Relaxed structures: CuCl

In CuCl, every Cu atom was replaced by Li, Ag or Au. Each began in the structure of CuCl, and the atoms and the lattice relaxed within its symmetry.

CuCl (P63mc), relaxed in PBEsol (GPAW):
{"group": "P6_3mc", "cell": {"a": 3.732, "c": 6.208}, "sites": [["Cl", "2b", "1/3", "2/3", 0.0036], ["Cu", "2b", "1/3", "2/3", 0.3714]]}

CuCl (P63mc), relaxed in PBE+D3 (Quantum ESPRESSO):
{"group": "P6_3mc", "cell": {"a": 3.761, "c": 6.25}, "sites": [["Cl", "2b", "1/3", "2/3", 0.0037], ["Cu", "2b", "1/3", "2/3", 0.3713]]}

LiCl (P63mc), relaxed in PBEsol (GPAW) (doubtful):
{"group": "P6_3mc", "cell": {"a": 3.91, "c": 6.192}, "sites": [["Cl", "2b", "1/3", "2/3", 0.9956], ["Li", "2b", "1/3", "2/3", 0.3794]]}

AuCl (P63mc), unstable to distortion according to a learned potential, relaxed in PBEsol (GPAW) (doubtful):
{"group": "P6_3mc", "cell": {"a": 3.504, "c": 8.211}, "sites": [["Au", "2b", "1/3", "2/3", 0.3297], ["Cl", "2b", "1/3", "2/3", 0.0453]]}

AuCl (P63mc), unstable to distortion according to a learned potential, relaxed in PBE+D3 (Quantum ESPRESSO):
{"group": "P6_3mc", "cell": {"a": 3.59, "c": 8.176}, "sites": [["Au", "2b", "1/3", "2/3", 0.3297], ["Cl", "2b", "1/3", "2/3", 0.0453]]}

AuCl (P63mc), unstable to distortion according to a learned potential, relaxed in r2SCAN (VASP):
{"group": "P6_3mc", "cell": {"a": 3.572, "c": 8.243}, "sites": [["Au", "2b", "1/3", "2/3", 0.3282], ["Cl", "2b", "1/3", "2/3", 0.0468]]}

AuCl (P63mc), unstable to distortion according to a learned potential, relaxed in PBE (CP2K) (doubtful: it relaxed to a cell whose proportions differ from the given one's by over 8%):
{"group": "P6_3mc", "cell": {"a": 3.746, "c": 8.057}, "sites": [["Au", "2b", "1/3", "2/3", 0.3334], ["Cl", "2b", "1/3", "2/3", 0.0416]]}
